Relaxed structures: Ag2CdGeTe4

In Ag2CdGeTe4, one Ge atom in 4 was replaced by Ga, Sn or Sb. All runs used one cell of 32 atoms, in which the atoms and the lattice relaxed.

Ag2CdGeTe4 (I-42m), relaxed in HISS:
{"group": "I-42m", "cell": {"a": 6.318, "c": 12.819}, "sites": [["Ag", "4d", 0, 0.5, 0.25], ["Cd", "2a", 0, 0, 0], ["Ge", "2b", 0, 0, 0.5], ["Te", "8i", 0.2317, 0.2317, 0.3783]]}

Ag2CdGeTe4 (I-42m), relaxed in HSE06:
{"group": "I-42m", "cell": {"a": 6.357, "c": 12.831}, "sites": [["Ag", "4d", 0, 0.5, 0.25], ["Cd", "2a", 0, 0, 0], ["Ge", "2b", 0, 0, 0.5], ["Te", "8i", 0.2321, 0.2321, 0.3773]]}

Ga substituting for Ge in Ag2CdGeTe4 (I-42m), 1 in 4, relaxed in r2SCAN:
{"group": "I-4m2", "cell": {"a": 8.96, "c": 25.62}, "sites": [["Ag", "16j", 0.2473, 0.2514, 0.6245], ["Cd", "4e", 0, 0, 0.2474], ["Cd", "4f", 0, 0.5, 0.5024], ["Ga", "2a", 0, 0, 0], ["Ge", "2b", 0, 0, 0.5], ["Ge", "2c", 0, 0.5, 0.25], ["Ge", "2d", 0, 0.5, 0.75], ["Te", "8i", 0, 0.2342, 0.4382], ["Te", "8i", 0, 0.2345, 0.938], ["Te", "8i", 0, 0.2639, 0.6891], ["Te", "8i", 0, 0.2686, 0.1866]]}

Ga substituting for Ge in Ag2CdGeTe4 (I-42m), 1 in 4, relaxed in PBEsol:
{"group": "I-4m2", "cell": {"a": 8.893, "c": 25.163}, "sites": [["Ag", "16j", 0.2473, 0.2511, 0.6246], ["Cd", "4e", 0, 0, 0.2473], ["Cd", "4f", 0, 0.5, 0.502], ["Ga", "2a", 0, 0, 0], ["Ge", "2b", 0, 0, 0.5], ["Ge", "2c", 0, 0.5, 0.25], ["Ge", "2d", 0, 0.5, 0.75], ["Te", "8i", 0, 0.236, 0.9372], ["Te", "8i", 0, 0.2363, 0.4371], ["Te", "8i", 0, 0.2616, 0.6881], ["Te", "8i", 0, 0.2665, 0.1854]]}

Ga substituting for Ge in Ag2CdGeTe4 (I-42m), 1 in 4, relaxed in HSE06:
{"group": "I-4m2", "cell": {"a": 8.938, "c": 25.883}, "sites": [["Ag", "16j", 0.2471, 0.2514, 0.6245], ["Cd", "4e", 0, 0, 0.2474], ["Cd", "4f", 0, 0.5, 0.5027], ["Ga", "2a", 0, 0, 0], ["Ge", "2b", 0, 0, 0.5], ["Ge", "2c", 0, 0.5, 0.25], ["Ge", "2d", 0, 0.5, 0.75], ["Te", "8i", 0, 0.2334, 0.439], ["Te", "8i", 0, 0.2343, 0.9384], ["Te", "8i", 0, 0.2647, 0.6899], ["Te", "8i", 0, 0.2696, 0.1874]]}

Sn substituting for Ge in Ag2CdGeTe4 (I-42m), 1 in 4, relaxed in r2SCAN:
{"group": "I-4m2", "cell": {"a": 9.036, "c": 25.62}, "sites": [["Ag", "16j", 0.245, 0.2473, 0.3736], ["Cd", "4e", 0, 0, 0.2475], ["Cd", "4f", 0, 0.5, 0.5005], ["Ge", "2b", 0, 0, 0.5], ["Ge", "2c", 0, 0.5, 0.25], ["Ge", "2d", 0, 0.5, 0.75], ["Sn", "2a", 0, 0, 0], ["Te", "8i", 0, 0.2334, 0.4385], ["Te", "8i", 0, 0.2443, 0.934], ["Te", "8i", 0, 0.2645, 0.6898], ["Te", "8i", 0, 0.2693, 0.1874]]}

Sn substituting for Ge in Ag2CdGeTe4 (I-42m), 1 in 4, relaxed in PBEsol:
{"group": "I-4m2", "cell": {"a": 8.976, "c": 25.12}, "sites": [["Ag", "16j", 0.2456, 0.2473, 0.3736], ["Cd", "4e", 0, 0, 0.2473], ["Cd", "4f", 0, 0.5, 0.5001], ["Ge", "2b", 0, 0, 0.5], ["Ge", "2c", 0, 0.5, 0.25], ["Ge", "2d", 0, 0.5, 0.75], ["Sn", "2a", 0, 0, 0], ["Te", "8i", 0, 0.2354, 0.4372], ["Te", "8i", 0, 0.2466, 0.9329], ["Te", "8i", 0, 0.262, 0.6888], ["Te", "8i", 0, 0.2671, 0.1862]]}

Sn substituting for Ge in Ag2CdGeTe4 (I-42m), 1 in 4, relaxed in HISS:
{"group": "I-4m2", "cell": {"a": 8.969, "c": 25.778}, "sites": [["Ag", "16j", 0.2452, 0.2472, 0.3737], ["Cd", "4e", 0, 0, 0.2477], ["Cd", "4f", 0, 0.5, 0.5007], ["Ge", "2b", 0, 0, 0.5], ["Ge", "2c", 0, 0.5, 0.25], ["Ge", "2d", 0, 0.5, 0.75], ["Sn", "2a", 0, 0, 0], ["Te", "8i", 0, 0.2322, 0.4397], ["Te", "8i", 0, 0.2429, 0.9352], ["Te", "8i", 0, 0.2659, 0.6908], ["Te", "8i", 0, 0.2706, 0.1886]]}

Sn substituting for Ge in Ag2CdGeTe4 (I-42m), 1 in 4, relaxed in HSE06:
{"group": "I-4m2", "cell": {"a": 9.024, "c": 25.801}, "sites": [["Ag", "16j", 0.2453, 0.2474, 0.3737], ["Cd", "4e", 0, 0, 0.2477], ["Cd", "4f", 0, 0.5, 0.5006], ["Ge", "2b", 0, 0, 0.5], ["Ge", "2c", 0, 0.5, 0.25], ["Ge", "2d", 0, 0.5, 0.75], ["Sn", "2a", 0, 0, 0], ["Te", "8i", 0, 0.2326, 0.4391], ["Te", "8i", 0, 0.2434, 0.9347], ["Te", "8i", 0, 0.2655, 0.6903], ["Te", "8i", 0, 0.27, 0.1881]]}

Sb substituting for Ge in Ag2CdGeTe4 (I-42m), 1 in 4, relaxed in r2SCAN:
{"group": "I-4m2", "cell": {"a": 9.055, "c": 25.66}, "sites": [["Ag", "16j", 0.2441, 0.2463, 0.3732], ["Cd", "4e", 0, 0, 0.2466], ["Cd", "4f", 0, 0.5, 0.5001], ["Ge", "2b", 0, 0, 0.5], ["Ge", "2c", 0, 0.5, 0.25], ["Ge", "2d", 0, 0.5, 0.75], ["Sb", "2a", 0, 0, 0], ["Te", "8i", 0, 0.2335, 0.4384], ["Te", "8i", 0, 0.2516, 0.9323], ["Te", "8i", 0, 0.2633, 0.6905], ["Te", "8i", 0, 0.27, 0.1872]]}

Sb substituting for Ge in Ag2CdGeTe4 (I-42m), 1 in 4, relaxed in PBEsol:
{"group": "I-4m2", "cell": {"a": 9.005, "c": 25.076}, "sites": [["Ag", "16j", 0.2448, 0.2474, 0.3732], ["Cd", "4e", 0, 0, 0.2473], ["Cd", "4f", 0, 0.5, 0.0006], ["Ge", "2b", 0, 0, 0.5], ["Ge", "2c", 0, 0.5, 0.25], ["Ge", "2d", 0, 0.5, 0.75], ["Sb", "2a", 0, 0, 0], ["Te", "8i", 0, 0.2356, 0.437], ["Te", "8i", 0, 0.2523, 0.9315], ["Te", "8i", 0, 0.2613, 0.6889], ["Te", "8i", 0, 0.2665, 0.1862]]}

Sb substituting for Ge in Ag2CdGeTe4 (I-42m), 1 in 4, relaxed in HSE06:
{"group": "I-4m2", "cell": {"a": 9.042, "c": 25.846}, "sites": [["Ag", "16j", 0.2444, 0.2464, 0.3733], ["Cd", "4e", 0, 0, 0.2469], ["Cd", "4f", 0, 0.5, 0.0001], ["Ge", "2b", 0, 0, 0.5], ["Ge", "2c", 0, 0.5, 0.25], ["Ge", "2d", 0, 0.5, 0.75], ["Sb", "2a", 0, 0, 0], ["Te", "8i", 0, 0.2324, 0.439], ["Te", "8i", 0, 0.251, 0.9333], ["Te", "8i", 0, 0.2644, 0.691], ["Te", "8i", 0, 0.2706, 0.1879]]}
